Relaxed structures: Mg2La3In

In Mg2La3In, every In atom was replaced by Zn, Ga or Sn. Each began in the structure of Mg2La3In, and the atoms and the lattice relaxed within its symmetry.

Mg2La3In (Cmmm), relaxed in SG4 (VASP):
{"group": "Cmmm", "cell": {"a": 5.5, "b": 16.544, "c": 3.931}, "sites": [["In", "2c", 0, 0.5, 0.5], ["La", "2a", 0, 0, 0], ["La", "4i", 0, 0.3358, 0], ["Mg", "4j", 0, 0.1702, 0.5]]}

Mg2La3In (Cmmm), relaxed in optB88-vdW (SIESTA):
{"group": "Cmmm", "cell": {"a": 5.545, "b": 16.687, "c": 3.978}, "sites": [["In", "2c", 0, 0.5, 0.5], ["La", "2a", 0, 0, 0], ["La", "4i", 0, 0.3341, 0], ["Mg", "4j", 0, 0.1701, 0.5]]}

Mg2La3Zn (Cmmm), relaxed in PBEsol (our DFT code):
{"group": "Cmmm", "cell": {"a": 5.424, "b": 16.322, "c": 3.807}, "sites": [["La", "2a", 0, 0, 0], ["La", "4i", 0, 0.3445, 0], ["Mg", "4j", 0, 0.1757, 0.5], ["Zn", "2c", 0, 0.5, 0.5]]}

Mg2La3Zn (Cmmm), relaxed in SG4 (VASP):
{"group": "Cmmm", "cell": {"a": 5.429, "b": 16.335, "c": 3.814}, "sites": [["La", "2a", 0, 0, 0], ["La", "4i", 0, 0.3444, 0], ["Mg", "4j", 0, 0.1755, 0.5], ["Zn", "2c", 0, 0.5, 0.5]]}

Mg2La3Zn (Cmmm), relaxed in optB88-vdW (SIESTA):
{"group": "Cmmm", "cell": {"a": 5.474, "b": 16.517, "c": 3.854}, "sites": [["La", "2a", 0, 0, 0], ["La", "4i", 0, 0.3441, 0], ["Mg", "4j", 0, 0.1769, 0.5], ["Zn", "2c", 0, 0.5, 0.5]]}

Mg2La3Ga (Cmmm), relaxed in SG4 (VASP):
{"group": "Cmmm", "cell": {"a": 5.437, "b": 16.412, "c": 3.806}, "sites": [["Ga", "2c", 0, 0.5, 0.5], ["La", "2a", 0, 0, 0], ["La", "4i", 0, 0.3459, 0], ["Mg", "4j", 0, 0.1764, 0.5]]}

Mg2La3Ga (Cmmm), relaxed in optB88-vdW (SIESTA):
{"group": "Cmmm", "cell": {"a": 5.478, "b": 16.552, "c": 3.871}, "sites": [["Ga", "2c", 0, 0.5, 0.5], ["La", "2a", 0, 0, 0], ["La", "4i", 0, 0.3443, 0], ["Mg", "4j", 0, 0.177, 0.5]]}

Mg2La3Sn (Cmmm), relaxed in SG4 (VASP):
{"group": "Cmmm", "cell": {"a": 5.235, "b": 15.735, "c": 4.306}, "sites": [["La", "2a", 0, 0, 0], ["La", "4i", 0, 0.3391, 0], ["Mg", "4j", 0, 0.1733, 0.5], ["Sn", "2c", 0, 0.5, 0.5]]}

Mg2La3Sn (Cmmm), relaxed in optB88-vdW (SIESTA):
{"group": "Cmmm", "cell": {"a": 5.294, "b": 15.925, "c": 4.367}, "sites": [["La", "2a", 0, 0, 0], ["La", "4i", 0, 0.3372, 0], ["Mg", "4j", 0, 0.1746, 0.5], ["Sn", "2c", 0, 0.5, 0.5]]}
